Relaxed structures: HfTi2N3

Films of HfTi2N3 with (010) faces were cut to different thicknesses. Each has the bulk's composition, and bare surfaces. Indices refer to the conventional cell of the ordered crystal (C2/c). On the cubic axes of the simpler crystal in which Ti and Hf aren't told apart, (010) is of the type {110}. The in-plane lattice was held at the bulk's, and all atoms relaxed.

The (010) surface of HfTi2N3 (C2/c), 4.6 Å film, relaxed in PBEsol (VASP):
12
Lattice="5.2897 -0.0001 0 -1.7559 4.9826 0 0 0 16.0378" pbc="T T F"
Hf 3.967 0 6.529
N 2.168 1.272 6.555
N -1.279 3.71 6.555
Ti 0.444 2.491 6.717
Ti 1.322 0 8.018
N -0.439 1.246 8.019
Ti 3.089 2.491 8.019
N 1.328 3.737 8.019
Ti 3.967 0 9.32
N 2.243 1.219 9.483
Hf 0.444 2.491 9.509
N 3.935 3.764 9.483

The (010) surface of HfTi2N3 (C2/c), 9.2 Å film, relaxed in PBEsol (VASP):
24
Lattice="5.2897 -0.0001 0 -1.7559 4.9826 0 0 0 20.6218" pbc="T T F"
Hf 3.967 0 6.562
N 2.178 1.267 6.565
N -1.289 3.715 6.565
Ti 0.444 2.491 6.715
Ti 1.322 0 7.943
Ti 3.089 2.491 7.908
N 4.833 1.222 7.997
N 1.345 3.76 7.997
Ti 3.967 0 9.49
N 2.214 1.209 9.536
Hf 0.444 2.491 9.546
N -1.325 3.773 9.536
Ti 1.322 0 11.132
N 4.859 1.209 11.086
Hf 3.089 2.491 11.076
N 1.32 3.773 11.086
N 2.189 1.222 12.625
N -1.3 3.76 12.625
Ti 3.967 0 12.679
Ti 0.444 2.491 12.713
Ti 3.089 2.491 13.907
Hf 1.322 0 14.06
N 4.823 1.267 14.057
N 1.356 3.715 14.057

The (010) surface of HfTi2N3 (C2/c), 13.8 Å film, relaxed in PBEsol (VASP):
36
Lattice="5.2897 -0.0001 0 -1.7559 4.9826 0 0 0 25.2058" pbc="T T F"
Hf 3.967 0 6.556
N 2.18 1.267 6.56
N -1.291 3.716 6.56
Ti 0.444 2.491 6.713
Ti 1.322 0 7.934
Ti 3.089 2.491 7.902
N 4.833 1.222 7.989
N 1.345 3.761 7.989
Ti 3.967 0 9.491
N 2.212 1.207 9.531
Hf 0.444 2.491 9.541
N -1.323 3.775 9.531
Ti 1.322 0 11.144
N 4.857 1.208 11.087
Hf 3.089 2.491 11.086
N 1.322 3.774 11.087
Ti 3.967 0 12.577
N 2.206 1.246 12.603
Ti 0.444 2.491 12.629
N -1.317 3.737 12.603
Hf 1.322 0 14.119
N -0.445 1.283 14.119
Ti 3.089 2.491 14.062
N 1.334 3.699 14.119
Hf 3.967 0 15.665
N 2.2 1.284 15.674
Ti 0.444 2.491 15.715
N 3.979 3.699 15.674
N -0.421 1.269 17.217
N 1.31 3.713 17.217
Ti 1.322 0 17.304
Ti 3.089 2.491 17.271
Ti 3.967 0 18.493
N 2.232 1.224 18.645
Hf 0.444 2.491 18.649
N 3.947 3.758 18.645
